Computed properties of WTi2NbS8 (P-6m2)

WTi2NbS8 was derived from WMo2ReS8 (P-6m2; itself made from MoS2 by substitution) by replacing Mo by Ti, then replacing Re by Nb.

The geometry is from PBE+D3(BJ) (GPAW, 550 eV cutoff) under symmetry constraints. Single-point runs followed with r2SCAN (VASP).

Computing times, on virtual CPUs of a shared server
Method | k-points | One run
PBE+D3(BJ) (GPAW) | 12×12×2 | 2.2 min on 8 CPUs
r2SCAN (VASP) | 12×12×2 | not given
One run is the wall time to compute the 12-atom cell from scratch, at fixed geometry with those k-points, plus any analysis of its bands, orbitals and charges, which differs between methods.

The density of states is a broadened average over interpolated bands, and can be 20% or more from the value at the Fermi level itself. The formation energy's elemental references include the S8 molecule. A review of the runs doubts the density of states, as the average over energy may be far from the value at the Fermi level itself, and can even change the other way. A review of the runs doubts the density of states, as the average over energy may be centred away from the program's own Fermi level.

The crystal is hexagonal (P-6m2). Its primitive cell in extended XYZ format, in Å:
12
Lattice="-1.6303 2.8237 0 -1.6303 -2.8237 0 0 0 23.6217" pbc="T T T"
S -1.63 0.941 4.385
S -1.63 -0.941 1.577
S -1.63 0.941 7.414
S -1.63 -0.941 22.045
S -1.63 0.941 16.207
S -1.63 -0.941 13.346
S -1.63 0.941 19.237
S -1.63 -0.941 10.275
Ti -1.63 -0.941 5.891
Ti -1.63 -0.941 17.731
W -1.63 0.941 11.811
Nb -1.63 0.941 0

Method | Formation energy (eV/atom) | Volume per atom (Å³) | Density of states within 0.4 eV of E_F (states/eV per atom)
PBE+D3(BJ) | −1.165 | 18.12 | 0.39
r2SCAN | n/a | n/a | 0.35

It has no band gap in PBE+D3(BJ), and the states at the Fermi level are mainly Nb d, Ti d and S p.